Relaxed structures: Bi2SSeTe

Biaxial strain was applied to a sheet of Bi2SSeTe in its plane. Positive strain is tensile. Only the atoms relaxed in the strained cells.

A sheet of Bi2SSeTe, relaxed in PBEsol (GPAW):
5
Lattice="4.1518 0 0 -2.0759 3.5956 0 0 0 20.1314" pbc="T T F"
S 2.076 1.199 6.501
Bi 0 2.397 7.835
Te 0 0 9.963
Bi 2.076 1.199 12.092
Se 0 2.397 13.634

A sheet of Bi2SSeTe, -1.5% biaxial strain in its plane, relaxed in PBEsol (GPAW):
5
Lattice="4.089 0 0 -2.0445 3.5412 0 0 0 20.1314" pbc="T T F"
S 2.045 1.18 6.439
Bi 0 2.361 7.812
Te 0 0 9.964
Bi 2.045 1.18 12.118
Se 0 2.361 13.693

A sheet of Bi2SSeTe, -0.75% biaxial strain in its plane, relaxed in PBEsol (GPAW):
5
Lattice="4.1202 0 0 -2.0601 3.5682 0 0 0 20.1314" pbc="T T F"
S 2.06 1.189 6.47
Bi 0 2.379 7.823
Te 0 0 9.964
Bi 2.06 1.189 12.105
Se 0 2.379 13.664

A sheet of Bi2SSeTe, +0.75% biaxial strain in its plane, relaxed in PBEsol (GPAW):
5
Lattice="4.1824 0 0 -2.0912 3.6221 0 0 0 20.1314" pbc="T T F"
S 2.091 1.207 6.532
Bi 0 2.415 7.846
Te 0 0 9.963
Bi 2.091 1.207 12.08
Se 0 2.415 13.605

A sheet of Bi2SSeTe, +1.5% biaxial strain in its plane, relaxed in PBEsol (GPAW):
5
Lattice="4.2136 0 0 -2.1068 3.649 0 0 0 20.1314" pbc="T T F"
S 2.107 1.216 6.563
Bi 0 2.433 7.857
Te 0 0 9.963
Bi 2.107 1.216 12.067
Se 0 2.433 13.576
